Nb5MoN6 (P-31m)

This crystal was built from MoN (P63/mmc) by replacing 83.3% of the Mo by Nb in an ordered pattern.

The geometry is from r2SCAN (our DFT code, 500 eV cutoff) under symmetry constraints. Values from the hybrid HSE06 (our DFT code), PBEsol (our DFT code) and the machine-learned potential PET-MAD-S 1.6 follow a separate relaxation.

Computing times, on virtual CPUs of a shared Intel Xeon server
Method | k-points | One run
r2SCAN (our DFT code) | 7×7×5 | 61 s on 1 CPU
r2SCAN (VASP) | 7×7×5 | not given
PBEsol (our DFT code) | 7×7×5 | 42 s on 1 CPU
v2-sregTM (VASP) | 7×7×5 | not given
r2SCAN (our DFT code, second run) | 7×7×5 | 17 s on 1 CPU
HSE12 (our DFT code) | 7×7×5 | 3 min on 6 CPUs
HSE06 (our DFT code) | 7×7×5 | 2.4 min on 6 CPUs
PET-MAD-S 1.6 | n/a | under 1 s on 1 CPU
One run is the wall time to compute the 12-atom cell from scratch, at fixed geometry with those k-points, plus any analysis of its bands, orbitals and charges, which differs between methods.

HSE06 tends to make a metal's bands too wide and its moments too large, so a GGA is often nearer to measurement. The density of states is a broadened average over interpolated bands, and can be 20% or more from the value at the Fermi level itself.

Property | Method and value
Formation energy (eV/atom) | r2SCAN gives −1.038, HSE06 gives −0.964, PBEsol gives −1.097, PET-MAD-S 1.6 gives −1.057
Volume per atom (Å³) | r2SCAN gives 10.68, HSE06 gives 10.46, PBEsol gives 10.47, PET-MAD-S 1.6 gives 10.73
Bulk modulus (GPa) | PBEsol gives 339, PET-MAD-S 1.6 gives 289
Density of states within 0.4 eV of E_F (states/eV per atom) | r2SCAN gives 0.34, HSE06 gives 0.28, PBEsol gives 0.34
Shear modulus (GPa) | PBEsol gives 208, PET-MAD-S 1.6 gives 208
Debye temperature from elasticity (K) | PBEsol gives 747, PET-MAD-S 1.6 gives 746

It has no band gap in r2SCAN, and the states at the Fermi level are mainly Nb d. It has none in HSE12 or HSE06 either.

At 0 K, PBEsol finds no imaginary vibration at the zone centre, though PET-MAD-S 1.6 finds it unstable, with imaginary vibration in a supercell of 48 atoms (down to 170i cm⁻¹). Its r2SCAN energy of mixing from MoN and NbN in the P63/mmc structure is −13 meV/atom.

The crystal is trigonal, P-31m (No. 162), with a = 5.043 Å, c = 5.818 Å. Its sites are N 6k (0, 0.3327, 0.248); Nb 2c (1/3, 2/3, 0), 2d (1/3, 2/3, 1/2), 1b (0, 0, 1/2); Mo 1a (0, 0, 0).